Relaxed structures: Ni2Cu

Films of Ni2Cu with (100) faces were cut to different thicknesses. Each has the bulk's composition, and bare surfaces. Indices refer to the conventional cell of the ordered crystal (I4/mmm). On the cubic axes of the simpler crystal in which Ni and Cu aren't told apart, (100) is of the type {110}. The in-plane lattice was held at the bulk's, and all atoms relaxed.

Ni2Cu (I4/mmm), spin-polarized, relaxed in PBEsol (GPAW):
{"group": "I4/mmm", "cell": {"a": 2.472, "c": 10.532}, "sites": [["Cu", "2a", 0, 0, 0], ["Ni", "4e", 0, 0, 0.3296]]}

The (100) surface of Ni2Cu (I4/mmm), 3.7 Å film, spin-polarized, relaxed in PBEsol (GPAW):
9
Lattice="10.5322 0 0 0 2.4722 0 0 0 15.4687" pbc="T T F"
Cu 5.266 1.236 6.492
Ni 1.842 1.236 6.609
Ni 8.69 1.236 6.609
Cu 0 0 7.734
Ni 3.557 0 7.734
Ni 6.975 0 7.734
Ni 1.842 1.236 8.859
Ni 8.69 1.236 8.859
Cu 5.266 1.236 8.976

The (100) surface of Ni2Cu (I4/mmm), 4.9 Å film, spin-polarized, relaxed in PBEsol (GPAW):
12
Lattice="10.5322 0 0 0 2.4722 0 0 0 16.7031" pbc="T T F"
Ni 1.961 1.236 6.554
Ni 8.571 1.236 6.554
Cu 5.266 1.236 6.654
Cu 0 0 7.438
Ni 3.549 0 7.822
Ni 6.983 0 7.822
Ni 1.717 1.236 8.882
Ni 8.816 1.236 8.882
Cu 5.266 1.236 9.265
Cu 0 0 10.05
Ni 3.305 0 10.149
Ni 7.227 0 10.149

The (100) surface of Ni2Cu (I4/mmm), 6.2 Å film, spin-polarized, relaxed in PBEsol (GPAW):
15
Lattice="10.5322 0 0 0 2.4722 0 0 0 17.9375" pbc="T T F"
Cu 5.266 1.236 6.505
Ni 1.82 1.236 6.619
Ni 8.712 1.236 6.619
Cu 0 0 7.689
Ni 3.519 0 7.695
Ni 7.013 0 7.695
Ni 1.816 1.236 8.969
Cu 5.266 1.236 8.969
Ni 8.716 1.236 8.969
Cu 0 0 10.249
Ni 3.519 0 10.243
Ni 7.013 0 10.243
Ni 1.82 1.236 11.318
Ni 8.712 1.236 11.318
Cu 5.266 1.236 11.433
